Relaxed structures: WSe2

A uniaxial stress strained WSe2 along [1-100]. Positive strain is tensile. The atoms and the rest of the lattice relaxed, so that the only stress is the imposed one.

WSe2 (P63/mmc), -1.6% uniaxial strain along [1-100], relaxed in PBE+D3(BJ) (GPAW):
{"group": "Cmcm", "cell": {"a": 3.287, "b": 5.586, "c": 12.805}, "sites": [["Se", "8f", 0, 0.3316, 0.1178], ["W", "4c", 0, 0.3336, 0.75]]}

WSe2 (P63/mmc), -0.8% uniaxial strain along [1-100], relaxed in PBE+D3(BJ) (GPAW):
{"group": "Cmcm", "cell": {"a": 3.282, "b": 5.631, "c": 12.79}, "sites": [["Se", "8f", 0, 0.3325, 0.1179], ["W", "4c", 0, 0.3335, 0.75]]}

WSe2 (P63/mmc), +0.8% uniaxial strain along [1-100], relaxed in PBE+D3(BJ) (GPAW):
{"group": "Cmcm", "cell": {"a": 3.273, "b": 5.722, "c": 12.757}, "sites": [["Se", "8f", 0, 0.3342, 0.6182], ["W", "4c", 0, 0.3332, 0.25]]}

WSe2 (P63/mmc), +1.6% uniaxial strain along [1-100], relaxed in PBE+D3(BJ) (GPAW):
{"group": "Cmcm", "cell": {"a": 3.269, "b": 5.767, "c": 12.74}, "sites": [["Se", "8f", 0, 0.3349, 0.6184], ["W", "4c", 0, 0.333, 0.25]]}

WSe2 (P63/mmc), +1.6% uniaxial strain along [1-100], other dimensions held, relaxed in PBE+D3(BJ) (GPAW):
{"group": "Cmcm", "cell": {"a": 3.277, "b": 5.767, "c": 12.774}, "sites": [["Se", "8f", 0, 0.3347, 0.6188], ["W", "4c", 0, 0.3331, 0.25]]}
